Relaxed structures: NiCuSb2

Films of NiCuSb2 with (10-10) faces were cut to different thicknesses. Each has the bulk's composition, and bare surfaces. The in-plane lattice was held at the bulk's, and all atoms relaxed.

The (10-10) surface of NiCuSb2 (P-3m1), 3.5 Å film, relaxed in LDA (CP2K):
4
Lattice="4.0307 0 0 0 5.006 0 0 0 15.336" pbc="T T F"
Sb 0 1.356 6.69
Cu 2.015 0 7.668
Ni 2.015 2.503 7.668
Sb 0 3.65 8.646

The (10-10) surface of NiCuSb2 (P-3m1), 7.0 Å film, relaxed in LDA (CP2K):
8
Lattice="4.0307 0 0 0 5.006 0 0 0 18.8399" pbc="T T F"
Sb 0 1.359 6.608
Cu 2.015 4.999 7.716
Ni 2.015 2.408 7.831
Sb 0 3.673 8.635
Sb 2.015 1.333 10.205
Ni 0 2.598 11.009
Cu 0 0.007 11.124
Sb 2.015 3.647 12.232

The (10-10) surface of NiCuSb2 (P-3m1), 10.5 Å film, relaxed in LDA (CP2K):
12
Lattice="4.0307 0 0 0 5.006 0 0 0 22.3439" pbc="T T F"
Sb 0 1.327 6.664
Cu 2.015 4.958 7.725
Ni 2.015 2.395 7.84
Sb 0 3.641 8.709
Sb 2.015 1.313 10.116
Cu 0 0 11.172
Ni 0 2.503 11.172
Sb 2.015 3.693 12.228
Sb 0 1.365 13.635
Ni 2.015 2.611 14.504
Cu 2.015 0.048 14.619
Sb 0 3.679 15.68
